Relaxed structures from a DFT study of Ge on Nb's site in LiNbO3 (R3c)

They can include metastable forms and reference structures, such as a clean host or a free molecule. Learned potentials proposed many of the starting structures, and made any amorphous part.

A periodic cell (1 Ge, 16 Li, 15 Nb and 48 O atoms, charge -2, net moment 1 μB), relaxed in DD-RSH-CAM:
80
Lattice="-5.1376 -8.8986 0 -10.2753 0 0 -5.1376 -2.9662 -9.2559" pbc="T T T"
Li -5.135 -2.942 -9.171
Nb -12.785 -10.443 -8.588
Nb -10.258 -5.978 -8.588
Nb -18.017 -10.385 -8.531
Nb -15.409 -5.891 -8.53
O -14.464 -10.625 -7.665
O -17.376 -8.869 -7.663
O -14.425 -7.206 -7.661
O -9.266 -7.238 -7.657
O -6.762 -6.179 -7.686
O -11.84 -2.76 -7.681
O -9.321 -10.677 -7.596
O -12.298 -8.868 -7.636
O -11.907 -6.161 -7.645
O -14.869 -4.384 -7.59
O -9.7 -4.427 -7.617
O -6.618 -2.738 -7.583
Li -15.385 -8.921 -6.955
Li -10.336 -9.026 -6.882
Li -12.899 -4.376 -6.889
Li -7.611 -4.441 -6.879
Nb -12.804 -7.406 -6.296
Nb -10.226 -2.967 -6.295
Ge -5.154 -2.964 -6.252
Nb -7.716 -7.421 -6.231
O -10.844 -10.359 -5.374
O -16.024 -10.328 -5.36
O -11.225 -7.671 -5.364
O -8.307 -5.894 -5.372
O -6.166 -4.209 -5.368
O -13.853 -3.225 -5.371
O -13.878 -8.658 -5.311
O -8.693 -8.718 -5.337
O -16.372 -7.626 -5.349
O -13.47 -5.896 -5.338
O -11.315 -4.177 -5.333
O -8.648 -3.173 -5.339
Li -12.774 -10.371 -4.74
Li -5.147 -5.875 -4.731
Li -12.866 -1.554 -4.735
Li -10.273 -5.91 -4.567
Nb -10.293 -8.967 -3.957
Nb -15.386 -8.938 -3.964
Nb -12.888 -4.442 -4.031
Nb -7.637 -4.416 -3.959
O -11.921 -9.15 -3.052
O -9.694 -7.408 -3.069
O -11.833 -5.702 -3.073
O -9.294 -4.696 -3.078
O -6.767 -9.124 -3.02
O -14.836 -7.416 -2.976
O -6.69 -5.738 -3.044
O -4.205 -4.689 -2.998
O -12.292 -2.914 -3.003
O -7.082 -2.934 -3.001
O -9.278 -1.315 -3.024
O -4.158 -1.291 -2.999
Li -12.82 -7.386 -2.354
Li -10.283 -3.037 -2.365
Li -7.735 -7.416 -2.339
Li -5.109 -2.982 -2.302
Nb -5.095 -5.924 -1.672
Nb -2.512 -1.493 -1.666
Nb -10.284 -5.933 -1.641
Nb -7.714 -1.471 -1.601
O -13.474 -8.862 -0.706
O -8.294 -8.861 -0.694
O -11.304 -7.21 -0.746
O -13.794 -6.172 -0.701
O -8.677 -6.176 -0.741
O -10.871 -4.405 -0.749
O -5.748 -4.389 -0.703
O -8.711 -2.759 -0.693
O -3.588 -2.721 -0.683
O -11.207 -1.706 -0.701
O -6.106 -1.686 -0.711
O -6.166 -7.164 -0.648
Li -10.25 -8.878 -0.02
Li -7.696 -4.493 -0.024
Li -12.808 -4.436 -0.026

A periodic cell (1 Ge, 16 Li, 15 Nb and 48 O atoms, charge +1, net moment 2 μB), relaxed in DD-RSH-CAM:
80
Lattice="-5.1376 -8.8986 0 -10.2753 0 0 -5.1376 -2.9662 -9.2559" pbc="T T T"
Li -17.977 -7.416 -9.254
Li -12.852 -7.391 -9.246
Nb -10.272 -5.947 -8.555
Nb -17.986 -10.377 -8.545
Nb -12.846 -10.37 -8.54
Nb -15.406 -5.862 -8.512
O -14.465 -10.639 -7.663
O -9.366 -10.611 -7.661
O -17.381 -8.855 -7.667
O -12.254 -8.866 -7.665
O -9.256 -7.209 -7.655
O -11.898 -6.188 -7.678
O -6.751 -6.122 -7.661
O -9.709 -4.409 -7.668
O -14.401 -7.163 -7.649
O -14.841 -4.322 -7.567
O -11.883 -2.771 -7.642
O -6.673 -2.764 -7.607
Li -12.799 -4.542 -7.037
Li -7.818 -4.432 -7.023
Li -15.403 -8.883 -6.93
Li -10.268 -8.857 -6.927
Ge -5.169 -2.815 -6.515
Nb -12.853 -7.411 -6.223
Nb -7.673 -7.414 -6.235
Nb -10.292 -2.951 -6.228
O -10.815 -10.406 -5.376
O -16.018 -10.331 -5.362
O -13.86 -8.702 -5.361
O -11.23 -7.674 -5.36
O -16.343 -7.642 -5.356
O -13.435 -5.871 -5.353
O -8.237 -5.836 -5.375
O -11.375 -4.219 -5.36
O -13.861 -3.032 -5.365
O -8.693 -8.657 -5.336
O -6.003 -4.152 -5.346
O -8.683 -3.231 -5.349
Li -7.615 -1.549 -4.689
Li -7.684 -10.302 -4.599
Li -10.271 -6.012 -4.606
Li -15.338 -5.924 -4.583
Nb -10.282 -8.966 -3.958
Nb -15.394 -8.907 -3.909
Nb -12.804 -4.499 -3.878
Nb -7.787 -4.479 -3.885
O -11.9 -9.182 -3.066
O -4.205 -4.678 -3.077
O -7.108 -2.962 -3.057
O -6.747 -9.15 -3.041
O -14.799 -7.38 -3.035
O -9.707 -7.423 -3.043
O -11.849 -5.777 -2.993
O -6.71 -5.738 -3.047
O -9.374 -4.707 -3.014
O -12.227 -2.963 -3.024
O -9.272 -1.299 -3.024
O -4.098 -1.307 -3.035
Li -5.139 -2.974 -2.362
Li -12.864 -7.473 -2.307
Li -7.712 -7.453 -2.335
Li -10.29 -2.947 -2.263
Nb -10.288 -5.966 -1.556
Nb -5.149 -5.933 -1.606
Nb -7.699 -1.484 -1.615
Nb -2.576 -1.495 -1.601
O -13.445 -8.857 -0.738
O -8.297 -8.886 -0.699
O -11.301 -7.25 -0.68
O -6.161 -7.224 -0.728
O -13.811 -6.171 -0.714
O -8.655 -6.196 -0.702
O -10.859 -4.443 -0.683
O -5.754 -4.418 -0.73
O -3.575 -2.784 -0.715
O -8.724 -2.744 -0.693
O -11.209 -1.724 -0.72
O -6.087 -1.726 -0.731
Li -15.414 -8.886 -0.148
Li -5.129 -0.032 -0.002

A periodic cell (16 Li, 16 Nb and 48 O atoms), relaxed in DD-RSH-CAM:
80
Lattice="-5.1376 -8.8986 0 -10.2753 0 0 -5.1376 -2.9662 -9.2559" pbc="T T T"
Li -10.256 -11.83 -9.252
Li -10.252 -2.967 -9.254
Li -12.825 -7.4 -9.243
Li -7.701 -7.398 -9.24
Nb -12.833 -10.383 -8.551
Nb -17.968 -10.389 -8.548
Nb -15.402 -5.936 -8.544
Nb -10.259 -5.932 -8.544
O -14.454 -10.63 -7.674
O -9.325 -10.629 -7.689
O -17.37 -8.873 -7.666
O -12.228 -8.868 -7.666
O -14.391 -7.227 -7.67
O -9.254 -7.228 -7.675
O -11.887 -6.185 -7.677
O -6.751 -6.182 -7.673
O -14.794 -4.425 -7.661
O -9.656 -4.421 -7.663
O -11.823 -2.777 -7.669
O -6.681 -2.772 -7.674
Li -10.257 -8.915 -6.972
Li -15.387 -8.904 -6.924
Li -12.827 -4.446 -6.932
Li -7.68 -4.447 -6.938
Nb -12.832 -7.419 -6.232
Nb -7.702 -7.423 -6.232
Nb -10.265 -2.971 -6.23
Nb -5.13 -2.976 -6.231
O -16.012 -10.351 -5.357
O -10.877 -10.351 -5.365
O -13.851 -8.707 -5.359
O -8.713 -8.714 -5.359
O -16.356 -7.657 -5.352
O -13.445 -5.9 -5.362
O -8.316 -5.91 -5.351
O -11.288 -4.257 -5.362
O -6.15 -4.261 -5.372
O -13.787 -3.203 -5.351
O -8.643 -3.202 -5.351
O -11.224 -7.649 -5.346
Li -10.223 -5.966 -4.607
Li -15.398 -5.925 -4.639
Li -12.829 -1.491 -4.633
Li -7.703 -1.496 -4.64
Nb -15.401 -8.903 -3.913
Nb -10.264 -8.909 -3.92
Nb -12.826 -4.456 -3.921
Nb -7.702 -4.454 -3.915
O -9.661 -7.385 -3.055
O -11.891 -9.145 -3.045
O -6.751 -9.136 -3.042
O -14.785 -7.392 -3.034
O -11.824 -5.743 -3.041
O -6.679 -5.744 -3.049
O -9.319 -4.702 -3.047
O -4.179 -4.697 -3.047
O -12.228 -2.934 -3.044
O -7.093 -2.937 -3.039
O -9.263 -1.298 -3.036
O -4.12 -1.295 -3.041
Li -12.82 -7.432 -2.339
Li -7.701 -7.43 -2.34
Li -5.109 -2.99 -2.304
Li -10.269 -2.95 -2.289
Nb -10.273 -5.935 -1.602
Nb -5.125 -5.934 -1.604
Nb -7.697 -1.484 -1.603
Nb -2.559 -1.485 -1.606
O -13.446 -8.867 -0.728
O -8.308 -8.867 -0.729
O -11.288 -7.228 -0.741
O -6.148 -7.219 -0.729
O -13.795 -6.167 -0.714
O -8.653 -6.176 -0.72
O -10.875 -4.413 -0.737
O -5.736 -4.41 -0.738
O -8.714 -2.776 -0.731
O -3.574 -2.778 -0.732
O -11.22 -1.722 -0.728
O -6.082 -1.72 -0.718

A periodic cell (1 Ge, 16 Li, 15 Nb and 48 O atoms, charge -3), relaxed in HSE06:
80
Lattice="-5.1376 -8.8986 0 -10.2753 0 0 -5.1376 -2.9662 -9.2559" pbc="T T T"
Li -5.15 -2.958 -8.906
Nb -12.906 -10.372 -8.564
Nb -17.962 -10.325 -8.564
Nb -15.386 -5.974 -8.565
Nb -10.278 -5.924 -8.539
O -9.315 -10.356 -7.837
O -14.608 -4.543 -7.832
O -6.918 -2.872 -7.848
O -14.556 -10.561 -7.683
O -17.291 -8.804 -7.685
O -14.404 -7.313 -7.683
O -9.265 -7.223 -7.664
O -11.912 -6.16 -7.67
O -9.659 -4.397 -7.667
O -12.213 -8.869 -7.639
O -6.762 -6.133 -7.645
O -11.859 -2.777 -7.637
Li -15.416 -8.892 -6.971
Li -10.34 -9.016 -6.895
Li -7.582 -4.434 -6.909
Li -12.919 -4.336 -6.9
Nb -12.838 -7.405 -6.231
Nb -7.718 -7.402 -6.234
Nb -10.285 -2.968 -6.232
Ge -5.141 -2.965 -6.084
O -8.692 -8.731 -5.356
O -13.504 -5.897 -5.357
O -8.364 -5.91 -5.353
O -8.641 -3.151 -5.355
O -16.048 -10.336 -5.334
O -13.854 -8.72 -5.336
O -16.351 -7.626 -5.33
O -11.226 -7.581 -5.345
O -11.244 -4.281 -5.35
O -10.994 -10.215 -5.239
O -6.188 -4.393 -5.232
O -13.651 -3.163 -5.239
Li -12.844 -10.358 -4.646
Li -10.273 -5.929 -4.571
Li -5.154 -5.927 -4.634
Li -12.84 -1.49 -4.635
Nb -10.308 -8.979 -3.929
Nb -15.416 -8.889 -3.927
Nb -12.904 -4.372 -3.926
Nb -7.622 -4.419 -3.933
O -9.654 -7.353 -3.093
O -11.837 -5.754 -3.082
O -9.344 -4.666 -3.084
O -11.917 -9.07 -2.952
O -6.773 -9.121 -3.042
O -14.794 -7.366 -3.041
O -6.731 -5.77 -2.959
O -4.233 -4.65 -3.022
O -12.183 -2.929 -2.964
O -7.052 -2.897 -3.022
O -9.267 -1.293 -3.039
O -4.132 -1.335 -3.022
Li -7.786 -7.39 -2.312
Li -12.8 -7.349 -2.308
Li -10.249 -3.034 -2.306
Li -5.138 -2.96 -2.263
Nb -10.282 -5.93 -1.709
Nb -5.149 -5.947 -1.587
Nb -7.729 -1.46 -1.59
Nb -2.553 -1.464 -1.585
O -8.409 -8.827 -0.814
O -11.278 -7.236 -0.78
O -13.732 -6.103 -0.808
O -8.647 -6.144 -0.779
O -10.911 -4.402 -0.788
O -8.704 -2.847 -0.807
O -13.484 -8.863 -0.701
O -6.135 -7.236 -0.708
O -5.763 -4.404 -0.709
O -3.58 -2.777 -0.71
O -11.221 -1.68 -0.702
O -6.084 -1.7 -0.703
Li -10.314 -8.868 -0.019
Li -7.712 -4.48 -0.017
Li -12.807 -4.426 -0.021

A periodic cell (1 Ge, 16 Li, 15 Nb and 48 O atoms, charge -3), relaxed in DD-RSH-CAM:
80
Lattice="-5.1376 -8.8986 0 -10.2753 0 0 -5.1376 -2.9662 -9.2559" pbc="T T T"
Li -5.153 -2.958 -8.932
Nb -12.918 -10.366 -8.571
Nb -17.952 -10.317 -8.57
Nb -15.385 -5.985 -8.573
Nb -10.278 -5.924 -8.529
O -9.291 -10.348 -7.868
O -14.612 -4.566 -7.864
O -6.937 -2.856 -7.88
O -14.554 -10.568 -7.683
O -17.298 -8.801 -7.685
O -14.399 -7.306 -7.685
O -9.263 -7.207 -7.654
O -11.899 -6.169 -7.66
O -9.674 -4.404 -7.657
O -12.233 -8.874 -7.636
O -6.748 -6.148 -7.642
O -11.853 -2.757 -7.633
Li -15.416 -8.891 -6.97
Li -10.337 -9.028 -6.899
Li -7.571 -4.426 -6.91
Li -12.931 -4.332 -6.903
Nb -12.84 -7.406 -6.232
Nb -7.716 -7.404 -6.234
Nb -10.286 -2.966 -6.232
Ge -5.14 -2.968 -6.031
O -8.696 -8.72 -5.355
O -13.492 -5.899 -5.356
O -8.648 -3.16 -5.354
O -16.032 -10.341 -5.329
O -13.858 -8.704 -5.332
O -16.362 -7.638 -5.327
O -11.243 -7.592 -5.341
O -8.346 -5.92 -5.348
O -11.245 -4.261 -5.345
O -10.978 -10.218 -5.211
O -6.192 -4.374 -5.208
O -13.666 -3.179 -5.215
Li -12.84 -10.355 -4.652
Li -10.272 -5.929 -4.585
Li -5.16 -5.924 -4.641
Li -12.841 -1.498 -4.641
Nb -10.305 -8.975 -3.916
Nb -15.416 -8.889 -3.926
Nb -12.903 -4.379 -3.914
Nb -7.627 -4.418 -3.921
O -9.667 -7.345 -3.092
O -11.824 -5.746 -3.084
O -9.342 -4.681 -3.085
O -6.761 -9.137 -3.041
O -14.815 -7.368 -3.04
O -6.726 -5.746 -2.951
O -4.223 -4.656 -3.02
O -12.205 -2.938 -2.956
O -7.062 -2.903 -3.021
O -9.258 -1.273 -3.037
O -4.131 -1.324 -3.02
O -11.9 -9.086 -2.943
Li -12.798 -7.352 -2.324
Li -7.783 -7.386 -2.326
Li -10.254 -3.034 -2.322
Li -5.139 -2.96 -2.266
Nb -10.282 -5.93 -1.715
Nb -5.147 -5.942 -1.583
Nb -7.724 -1.463 -1.585
Nb -2.558 -1.466 -1.582
O -8.401 -8.828 -0.823
O -11.284 -7.221 -0.788
O -8.656 -6.156 -0.789
O -13.735 -6.108 -0.818
O -10.895 -4.405 -0.798
O -8.706 -2.841 -0.818
O -13.46 -8.873 -0.698
O -6.137 -7.21 -0.706
O -5.742 -4.406 -0.701
O -3.589 -2.758 -0.702
O -11.243 -1.695 -0.7
O -6.096 -1.716 -0.696
Li -10.318 -8.862 -0.027
Li -7.715 -4.486 -0.025
Li -12.798 -4.425 -0.028
